Relaxed structures: Si3Ge2Sn

A uniaxial stress strained Si3Ge2Sn along [1-100]. Positive strain is tensile. Indices refer to the conventional cell of the ordered crystal (P3m1). The atoms and the rest of the lattice relaxed, so that the only stress is the imposed one.

Si3Ge2Sn (P3m1), relaxed in PBE (VASP):
{"group": "P3m1", "cell": {"a": 4.059, "c": 10.014}, "sites": [["Ge", "1b", "1/3", "2/3", 0.5179], ["Ge", "1c", "2/3", "1/3", 0.8349], ["Si", "1a", 0, 0, 0.1496], ["Si", "1b", "1/3", "2/3", 0.7579], ["Si", "1c", "2/3", "1/3", 0.0783], ["Sn", "1a", 0, 0, 0.4114]]}

Si3Ge2Sn (P3m1), -2% uniaxial strain along [1-100], relaxed in PBE (VASP):
{"group": "Cm", "cell": {"a": 6.889, "b": 4.085, "c": 10.043, "beta": 90.41}, "sites": [["Ge", "2a", 0.002, 0, 0.4812], ["Ge", "2a", 0.3341, 0, 0.1645], ["Si", "2a", 0.1674, 0.5, 0.8505], ["Si", "2a", 0.3323, 0, 0.9219], ["Si", "2a", 0.4988, 0.5, 0.2421], ["Sn", "2a", 0.1653, 0.5, 0.5897]]}

Si3Ge2Sn (P3m1), -1% uniaxial strain along [1-100], relaxed in PBE (VASP):
{"group": "Cm", "cell": {"a": 6.96, "b": 4.071, "c": 10.028, "beta": 90.19}, "sites": [["Ge", "2a", 0.0009, 0, 0.4817], ["Ge", "2a", 0.3336, 0, 0.1648], ["Si", "2a", 0.1671, 0.5, 0.8504], ["Si", "2a", 0.3329, 0, 0.9219], ["Si", "2a", 0.4994, 0.5, 0.2422], ["Sn", "2a", 0.166, 0.5, 0.5891]]}

Si3Ge2Sn (P3m1), +1% uniaxial strain along [1-100], relaxed in PBE (VASP):
{"group": "Cm", "cell": {"a": 7.1, "b": 4.047, "c": 10.0, "beta": 90.17}, "sites": [["Ge", "2a", 0.0008, 0, 0.4824], ["Ge", "2a", 0.1669, 0.5, 0.1653], ["Si", "2a", 0.1665, 0.5, 0.9215], ["Si", "2a", 0.3337, 0, 0.8505], ["Si", "2a", 0.4995, 0.5, 0.2419], ["Sn", "2a", 0.3326, 0, 0.5883]]}

Si3Ge2Sn (P3m1), +2% uniaxial strain along [1-100], relaxed in PBE (VASP):
{"group": "Cm", "cell": {"a": 7.171, "b": 4.036, "c": 9.986, "beta": 90.33}, "sites": [["Ge", "2a", 0.0015, 0, 0.4826], ["Ge", "2a", 0.1672, 0.5, 0.1655], ["Si", "2a", 0.1663, 0.5, 0.9214], ["Si", "2a", 0.3341, 0, 0.8507], ["Si", "2a", 0.4991, 0.5, 0.2418], ["Sn", "2a", 0.3318, 0, 0.5881]]}

Si3Ge2Sn (P3m1), +2% uniaxial strain along [1-100], other dimensions held, relaxed in PBE (VASP):
{"group": "Cm", "cell": {"a": 7.17, "b": 4.059, "c": 10.014, "beta": 90.0}, "sites": [["Ge", "2a", 0.0012, 0, 0.4828], ["Ge", "2a", 0.1671, 0.5, 0.1655], ["Si", "2a", 0.1666, 0.5, 0.9214], ["Si", "2a", 0.3342, 0, 0.8505], ["Si", "2a", 0.4992, 0.5, 0.2419], ["Sn", "2a", 0.3318, 0, 0.5878]]}
